Computed properties of Hf5ZrN6 (P-6m2)

The starting structure is that of HfN (P6_3/mmc), with 1/6 of the Hf replaced by Zr in one ordered arrangement.

PBE: plane-wave DFT (VASP), gave the structure
MACE-MPA-0: machine-learned potential, relaxed for itself

Computing times, on virtual CPUs of a shared server
Method | k-points | One run
PBE (VASP) | 11×11×2 | 2.4 min on 2 CPUs
r2SCAN (VASP) | 11×11×2 | 4.6 min on 4 CPUs
MACE-MPA-0 | n/a | under 1 s on 1 CPU
One run is the wall time to compute the 12-atom cell from scratch, at fixed geometry with those k-points, plus any analysis of its bands, orbitals and charges, which differs between methods.

The density of states is a broadened average over interpolated bands, and can be 20% or more from the value at the Fermi level itself.

The crystal is hexagonal (P-6m2). Its primitive cell in POSCAR format:
Hf5ZrN6
1.0
0 -2.7334 1.5781
0 2.7334 1.5781
-16.3532 0 0
N Zr Hf
6 1 5
Direct
0 0 0.5854
0 0 0.7509
0 0 0.9169
0 0 0.0831
0 0 0.2491
0 0 0.4146
0.6667 0.3333 0.5
0.6667 0.3333 0.8337
0.3333 0.6667 0.6674
0.6667 0.3333 0.1663
0.3333 0.6667 0
0.3333 0.6667 0.3326

Formation energy (eV/atom): PBE gives −1.725, MACE-MPA-0 gives −1.770
Volume per atom (Å³): PBE gives 11.76, MACE-MPA-0 gives 11.77
Bulk modulus (GPa): MACE-MPA-0 gives 263
Density of states within 0.4 eV of E_F (states/eV per atom): PBE gives 0.25

It has no band gap in PBE.

At 0 K, MACE-MPA-0 finds no imaginary vibration in a supercell of 48 atoms.